Ga3Cu3SeS5 (P31m)

This crystal was built from ScCuSe2 (P3m1) by replacing 83.3% of the Se by S in an ordered pattern, then replacing Sc by Ga.

Method
We optimised the atoms and lattice with plane-wave HSE06, keeping the symmetry. We then ran r2SCAN+D3(BJ) on the result. For comparison we relaxed it with r2SCAN and the machine-learned potential PET-OMat-S.

Computing times, on virtual CPUs of a shared Intel Xeon server
Method | k-points | One run
HSE06 | 6×6×6 | 2.2 min on 8 CPUs
r2SCAN | 6×6×6 | 2.2 min on 1 CPU
r2SCAN+D3(BJ) | 6×6×6 | 2.2 min on 1 CPU
HISS | 3×3×3 | 1.6 min on 2 CPUs
PET-OMat-S | n/a | under 1 s on 1 CPU
One run is the wall time to compute the 12-atom cell from scratch, at fixed geometry with those k-points, plus any analysis of its bands, orbitals and charges, which differs between methods. Semilocal runs correct the energies, forces and stresses of HISS for a coarse k-mesh, and a single run's time leaves them out.

A machine-learned potential finds that this structure, once disturbed, distorts and gains at least 23 meV per atom. The formation energy's elemental references include the S8 molecule.

Properties
Property | HSE06 | r2SCAN | PET-OMat-S | r2SCAN+D3(BJ)
Band gap (eV) | 1.05 | 0.24 | n/a | 0.38
Formation energy (eV/atom) | −0.504 | −0.502 | −0.383 | n/a
Volume per atom (Å³) | 17.63 | 17.49 | 17.97 | n/a

In HSE06 the gap is indirect. The hybrid HISS in a DFT program disagrees on the band gap, giving 1.40 eV.

Stability
At 0 K, PET-OMat-S finds it unstable against strain.

Structure
The crystal is trigonal (P31m). Its primitive cell in POSCAR format:
Ga3Cu3SeS5
1.0
0 0 6.3101
0 6.2225 0
-5.3888 -3.1112 0
Ga Cu S Se
3 3 5 1
Direct
0.4143 0.3324 0.999
0.4143 0.6676 0.6667
0.4143 0 0.3343
0.9568 0 0.0421
0.9568 0.3755 0.6667
0.9568 0.6245 0.2912
0.6073 0 0.004
0.6073 0.3373 0.6667
0.6073 0.6627 0.3294
0.1672 0.3333 0.3333
0.1672 0.6667 0
0.165 0 0.6667